Crystal record: Cd2Mg2S3Se (Pmm2)

This crystal was derived from Cd2Zn2S3Se (Pmm2; itself made from ZnS by substitution) by replacing Zn by Mg.

How was it computed?
We optimised the atoms and lattice with plane-wave LDA in VASP, keeping the symmetry. We then ran the hybrid B3LYP (VASP) and MS2 (VASP) on the result. For comparison we relaxed it with the machine-learned potential PET-MAD-S 1.6+D3(BJ).

Computing times, on virtual CPUs of a shared server
Method | k-points | One run
LDA (VASP) | 7×7×3 | 86 s on 1 CPU
MS2 (VASP) | 7×7×3 | 6.4 min on 1 CPU
B3LYP (VASP) | 4×4×1 | 5.4 min on 1 CPU
PET-MAD-S 1.6+D3(BJ) | n/a | under 1 s on 1 CPU
One run is the wall time to compute the 8-atom cell from scratch, at fixed geometry with those k-points, plus any analysis of its bands, orbitals and charges, which differs between methods.

The formation energy's elemental references include the S8 molecule.

What does the calculation predict?
Property | Method and value
Band gap (eV) | LDA gives 1.59, B3LYP gives 3.20, MS2 gives 2.20
Formation energy (eV/atom) | LDA gives −1.038, PET-MAD-S 1.6+D3(BJ) gives −1.239
Volume per atom (Å³) | LDA gives 23.77, PET-MAD-S 1.6+D3(BJ) gives 24.44
Bulk modulus (GPa) | PET-MAD-S 1.6+D3(BJ) gives 58
Harmonic-mean electron mass (m_e) | LDA gives 0.175, MS2 gives 0.222
Harmonic-mean hole mass (m_e) | LDA gives 0.45, MS2 gives 0.56

In LDA the gap is direct; the valence edge is mainly Se p and S p; the conduction edge is mainly S s and Cd s.

What is known of its stability?
At 0 K, PET-MAD-S 1.6+D3(BJ) finds no imaginary vibration in a supercell of 32 atoms.

Where are the atoms?
The crystal is orthorhombic, Pmm2 (No. 25), with a = 4.083 Å, b = 4.085 Å, c = 11.405 Å. Its sites are S 1c (1/2, 0, 0.3819), 1b (0, 1/2, 0.6356), 1c (1/2, 0, 0.8677); Mg 1a (0, 0, 0.9850), 1d (1/2, 1/2, 0.7508); Se 1b (0, 1/2, 0.1154); Cd 1d (1/2, 1/2, 0.2550), 1a (0, 0, 0.5086).